Relaxed structures: In2Ga4PAs5

In In2Ga4PAs5, one In atom in 4 (next to 2 As and 2 P) was replaced by Ti or Ge. All runs used one cell of 24 atoms, in which the atoms and the lattice relaxed.

Ti substituting for In (next to 2 As and 2 P) in In2Ga4PAs5 (Pm), 1 in 4, spin-polarized, relaxed in PBE (VASP):
24
Lattice="0 -8.2317 0 7.1771 -4.1159 -0.0073 -0.0103 4.1159 10.0866" pbc="T T T"
Ga 0.041 -8.243 0.023
Ga 0.041 -4.104 0.023
Ga 3.569 -6.174 0.06
Ga 3.551 -2.058 0.07
P 0.063 -4.028 2.426
P 0.063 -0.088 2.426
As 3.475 -2.058 2.544
As 3.551 -6.174 2.57
In 6.042 -10.29 3.249
Ti 6.032 -6.174 3.234
Ga 2.298 -4.117 3.33
Ga 2.298 0.002 3.33
As 6.107 -6.174 5.734
As 2.281 -4.122 5.84
As 2.281 0.006 5.84
As 6.08 -2.058 5.888
Ga 1.204 -2.058 6.737
Ga 1.198 2.058 6.742
In 4.761 -4.137 6.754
In 4.761 0.021 6.754
As 1.204 2.058 9.234
As 1.194 -2.058 9.253
As 4.782 -4.128 9.408
As 4.782 0.012 9.408

Ge substituting for In (next to 2 As and 2 P) in In2Ga4PAs5 (Pm), 1 in 4, relaxed in PBE (VASP):
24
Lattice="0 -8.271 0 7.1938 -4.1355 0.0024 0.0035 4.1355 10.072" pbc="T T T"
Ga 3.576 -6.203 0.027
Ga 0.029 -4.109 0.013
Ga 3.567 -2.068 0.046
Ga 0.029 -0.027 0.013
P 0.074 -4.056 2.434
P 0.074 -0.079 2.434
As 3.535 -6.203 2.537
As 3.489 -2.068 2.527
Ge 6.06 -6.203 3.23
In 6.044 -10.339 3.265
Ga 2.324 -4.114 3.347
Ga 2.324 -0.021 3.347
As 6.124 -6.203 5.751
As 2.294 -4.137 5.845
As 2.294 0.001 5.845
As 6.114 -2.068 5.892
In 4.784 -4.148 6.737
Ga 1.213 -2.068 6.741
In 4.784 0.013 6.737
Ga 1.219 2.068 6.742
As 1.221 2.068 9.236
As 1.189 -2.068 9.273
As 4.807 -4.146 9.398
As 4.807 0.01 9.398
